Relaxed structures: Cs2NaCdF6

Biaxial strain was applied to Cs2NaCdF6 in the (001) plane. Positive strain is tensile. The atoms and the rest of the lattice relaxed, so that the only stress is the imposed one.

Cs2NaCdF6 (Fm-3m), relaxed in r2SCAN (our DFT code):
{"group": "Fm-3m", "cell": {"a": 8.917}, "sites": [["Cd", "4b", 0, 0, 0.5], ["Cs", "8c", 0.25, 0.25, 0.25], ["F", "24e", 0, 0, 0.2592], ["Na", "4a", 0, 0, 0]]}

Cs2NaCdF6 (Fm-3m), relaxed in MS1 (VASP):
{"group": "Fm-3m", "cell": {"a": 9.034}, "sites": [["Cd", "4b", 0, 0, 0.5], ["Cs", "8c", 0.25, 0.25, 0.25], ["F", "24e", 0, 0, 0.2591], ["Na", "4a", 0, 0, 0]]}

Cs2NaCdF6 (Fm-3m), relaxed in AM05 (SIESTA):
{"group": "Fm-3m", "cell": {"a": 8.92}, "sites": [["Cd", "4b", 0, 0, 0.5], ["Cs", "8c", 0.25, 0.25, 0.25], ["F", "24e", 0, 0, 0.2581], ["Na", "4a", 0, 0, 0]]}

Cs2NaCdF6 (Fm-3m), +1.2% biaxial strain in the (001) plane, relaxed in r2SCAN (our DFT code):
{"group": "I4/mmm", "cell": {"a": 6.381, "c": 8.838}, "sites": [["Cd", "2b", 0, 0, 0.5], ["Cs", "4d", 0, 0.5, 0.25], ["F", "4e", 0, 0, 0.2586], ["F", "8h", 0.2395, 0.2395, 0.5], ["Na", "2a", 0, 0, 0]]}

Cs2NaCdF6 (Fm-3m), +1.2% biaxial strain in the (001) plane, relaxed in PBEsol (our DFT code):
{"group": "I4/mmm", "cell": {"a": 6.37, "c": 8.822}, "sites": [["Cd", "2b", 0, 0, 0.5], ["Cs", "4d", 0, 0.5, 0.25], ["F", "4e", 0, 0, 0.2589], ["F", "8h", 0.2391, 0.2391, 0.5], ["Na", "2a", 0, 0, 0]]}

Cs2NaCdF6 (Fm-3m), +1.2% biaxial strain in the (001) plane, relaxed in MS1 (VASP):
{"group": "I4/mmm", "cell": {"a": 6.465, "c": 8.949}, "sites": [["Cd", "2b", 0, 0, 0.5], ["Cs", "4d", 0, 0.5, 0.25], ["F", "4e", 0, 0, 0.2581], ["F", "8h", 0.2394, 0.2394, 0.5], ["Na", "2a", 0, 0, 0]]}

Cs2NaCdF6 (Fm-3m), +1.2% biaxial strain in the (001) plane, relaxed in HSE06 (our DFT code):
{"group": "I4/mmm", "cell": {"a": 6.453, "c": 8.861}, "sites": [["Cd", "2b", 0, 0, 0.5], ["Cs", "4d", 0, 0.5, 0.25], ["F", "4e", 0, 0, 0.2686], ["F", "8h", 0.2412, 0.2412, 0.5], ["Na", "2a", 0, 0, 0]]}

Cs2NaCdF6 (Fm-3m), +2.4% biaxial strain in the (001) plane, relaxed in r2SCAN (our DFT code):
{"group": "I4/mmm", "cell": {"a": 6.457, "c": 8.767}, "sites": [["Cd", "2b", 0, 0, 0.5], ["Cs", "4d", 0, 0.5, 0.25], ["F", "4e", 0, 0, 0.258], ["F", "8h", 0.2379, 0.2379, 0.5], ["Na", "2a", 0, 0, 0]]}

Cs2NaCdF6 (Fm-3m), +2.4% biaxial strain in the (001) plane, relaxed in PBEsol (our DFT code):
{"group": "I4/mmm", "cell": {"a": 6.446, "c": 8.753}, "sites": [["Cd", "2b", 0, 0, 0.5], ["Cs", "4d", 0, 0.5, 0.25], ["F", "4e", 0, 0, 0.2582], ["F", "8h", 0.2375, 0.2375, 0.5], ["Na", "2a", 0, 0, 0]]}

Cs2NaCdF6 (Fm-3m), +2.4% biaxial strain in the (001) plane, relaxed in MS1 (VASP):
{"group": "I4/mmm", "cell": {"a": 6.542, "c": 8.873}, "sites": [["Cd", "2b", 0, 0, 0.5], ["Cs", "4d", 0, 0.5, 0.25], ["F", "4e", 0, 0, 0.2571], ["F", "8h", 0.2377, 0.2377, 0.5], ["Na", "2a", 0, 0, 0]]}

Cs2NaCdF6 (Fm-3m), +2.4% biaxial strain in the (001) plane, relaxed in HSE06 (our DFT code):
{"group": "I4/mmm", "cell": {"a": 6.53, "c": 8.785}, "sites": [["Cd", "2b", 0, 0, 0.5], ["Cs", "4d", 0, 0.5, 0.25], ["F", "4e", 0, 0, 0.2669], ["F", "8h", 0.2393, 0.2393, 0.5], ["Na", "2a", 0, 0, 0]]}

Cs2NaCdF6 (Fm-3m), +3.6% biaxial strain in the (001) plane, relaxed in r2SCAN (our DFT code):
{"group": "I4/mmm", "cell": {"a": 6.533, "c": 8.704}, "sites": [["Cd", "2b", 0, 0, 0.5], ["Cs", "4d", 0, 0.5, 0.25], ["F", "4e", 0, 0, 0.2573], ["F", "8h", 0.2362, 0.2362, 0.5], ["Na", "2a", 0, 0, 0]]}

Cs2NaCdF6 (Fm-3m), +3.6% biaxial strain in the (001) plane, relaxed in PBEsol (our DFT code):
{"group": "I4/mmm", "cell": {"a": 6.521, "c": 8.69}, "sites": [["Cd", "2b", 0, 0, 0.5], ["Cs", "4d", 0, 0.5, 0.25], ["F", "4e", 0, 0, 0.2576], ["F", "8h", 0.2358, 0.2358, 0.5], ["Na", "2a", 0, 0, 0]]}

Cs2NaCdF6 (Fm-3m), +3.6% biaxial strain in the (001) plane, relaxed in MS1 (VASP):
{"group": "I4/mmm", "cell": {"a": 6.618, "c": 8.805}, "sites": [["Cd", "2b", 0, 0, 0.5], ["Cs", "4d", 0, 0.5, 0.25], ["F", "4e", 0, 0, 0.2561], ["F", "8h", 0.2358, 0.2358, 0.5], ["Na", "2a", 0, 0, 0]]}

Cs2NaCdF6 (Fm-3m), +3.6% biaxial strain in the (001) plane, relaxed in HSE06 (our DFT code):
{"group": "I4/mmm", "cell": {"a": 6.606, "c": 8.717}, "sites": [["Cd", "2b", 0, 0, 0.5], ["Cs", "4d", 0, 0.5, 0.25], ["F", "4e", 0, 0, 0.2654], ["F", "8h", 0.2374, 0.2374, 0.5], ["Na", "2a", 0, 0, 0]]}

Cs2NaCdF6 (Fm-3m), +3.6% biaxial strain in the (001) plane, relaxed in AM05 (SIESTA):
{"group": "I4/mmm", "cell": {"a": 6.535, "c": 8.714}, "sites": [["Cd", "2b", 0, 0, 0.5], ["Cs", "4d", 0, 0.5, 0.25], ["F", "4e", 0, 0, 0.2562], ["F", "8h", 0.237, 0.237, 0.5], ["Na", "2a", 0, 0, 0]]}

Cs2NaCdF6 (Fm-3m), +3.6% biaxial strain in the (001) plane, other dimensions held, relaxed in r2SCAN (our DFT code):
{"group": "I4/mmm", "cell": {"a": 6.533, "c": 8.917}, "sites": [["Cd", "2b", 0, 0, 0.5], ["Cs", "4d", 0, 0.5, 0.25], ["F", "4e", 0, 0, 0.2595], ["F", "8h", 0.2357, 0.2357, 0.5], ["Na", "2a", 0, 0, 0]]}

Cs2NaCdF6 (Fm-3m), +3.6% biaxial strain in the (001) plane, other dimensions held, relaxed in PBEsol (our DFT code):
{"group": "I4/mmm", "cell": {"a": 6.521, "c": 8.902}, "sites": [["Cd", "2b", 0, 0, 0.5], ["Cs", "4d", 0, 0.5, 0.25], ["F", "4e", 0, 0, 0.2599], ["F", "8h", 0.2353, 0.2353, 0.5], ["Na", "2a", 0, 0, 0]]}

Cs2NaCdF6 (Fm-3m), +3.6% biaxial strain in the (001) plane, other dimensions held, relaxed in MS1 (VASP):
{"group": "I4/mmm", "cell": {"a": 6.618, "c": 9.035}, "sites": [["Cd", "2b", 0, 0, 0.5], ["Cs", "4d", 0, 0.5, 0.25], ["F", "4e", 0, 0, 0.2587], ["F", "8h", 0.2354, 0.2354, 0.5], ["Na", "2a", 0, 0, 0]]}

Cs2NaCdF6 (Fm-3m), +3.6% biaxial strain in the (001) plane, other dimensions held, relaxed in HSE06 (our DFT code):
{"group": "I4/mmm", "cell": {"a": 6.606, "c": 9.018}, "sites": [["Cd", "2b", 0, 0, 0.5], ["Cs", "4d", 0, 0.5, 0.25], ["F", "4e", 0, 0, 0.2716], ["F", "8h", 0.2379, 0.2379, 0.5], ["Na", "2a", 0, 0, 0]]}
